Relaxed structures: NaLaTi2O6

The crystal structure of NaLaTi2O6 was changed from P4/mmm to Fm-3m or Imm2. The composition was held, and the atoms and the lattice relaxed within each structure's symmetry.

NaLaTi2O6 (Fm-3m), unstable to distortion according to a learned potential, relaxed in PBE (VASP):
{"group": "Fm-3m", "cell": {"a": 7.8}, "sites": [["La", "4b", 0, 0, 0.5], ["Na", "4a", 0, 0, 0], ["O", "24d", 0, 0.25, 0.25], ["Ti", "8c", 0.25, 0.25, 0.25]]}

NaLaTi2O6 (Imm2), relaxed in PBE (VASP):
{"group": "Imm2", "cell": {"a": 5.521, "b": 7.742, "c": 5.516}, "sites": [["La", "2b", 0, 0.5, 0.4903], ["Na", "2a", 0, 0, 0.5026], ["O", "2a", 0, 0, 0.0674], ["O", "2b", 0, 0.5, 0.9305], ["O", "8e", 0.2476, 0.286, 0.2561], ["Ti", "4d", 0, 0.2477, 0.9925]]}
